Crystal record: RbCdSb (P4/nmm)

RbCdSb was derived from KCdSb (P4/nmm) by replacing K by Rb.

How was it computed?
Structure relaxed by PBEsol in the program VASP. Also run on that structure: the hybrid HSE06 (VASP). Relaxed separately: the machine-learned potential PET-OMAD-S.

Computing times, on virtual CPUs of a shared Intel Xeon server
Method | k-points | One run
PBEsol (VASP) | 8×8×5 | 2 min on 1 CPU
HSE06 (VASP) | 5×5×3 | 3.6 min on 12 CPUs
PET-OMAD-S | n/a | under 1 s on 1 CPU
One run is the wall time to compute the 6-atom cell from scratch, at fixed geometry with those k-points, plus any analysis of its bands, orbitals and charges, which differs between methods.

Where are the atoms?
The crystal is tetragonal (P4/nmm). Its primitive cell in extended XYZ format, in Å:
6
Lattice="4.8362 0 0 0 4.8362 0 0 0 8.5047" pbc="T T T"
Rb 0 2.418 2.911
Rb 2.418 0 5.593
Cd 0 0 0
Cd 2.418 2.418 0
Sb 0 2.418 6.804
Sb 2.418 0 1.701

What is known of its stability?
At 0 K, PBEsol finds no imaginary vibration at the zone centre.

What does the calculation predict?
Band gap (eV): PBEsol gives 0.00, HSE06 gives 0.21
Formation energy (eV/atom): PBEsol gives −0.384, PET-OMAD-S gives −0.386
Volume per atom (Å³): PBEsol gives 33.15, PET-OMAD-S gives 33.01
Bulk modulus (GPa): PBEsol gives 23, PET-OMAD-S gives 20
Shear modulus (GPa): PBEsol gives 12, PET-OMAD-S gives 11
Debye temperature from elasticity (K): PBEsol gives 156, PET-OMAD-S gives 151
Highest TO phonon at Γ (cm⁻¹): PBEsol gives 143, PET-OMAD-S gives 138

It has no band gap in PBEsol.

What has been measured?
The measured lattice constant a is 4.8227 Å at 100 K (Owens-Baird et al., 2020), while PBEsol gives 4.836 Å. The measured lattice constant c is 8.5492 Å at 100 K (Owens-Baird et al., 2020), while PBEsol gives 8.505 Å.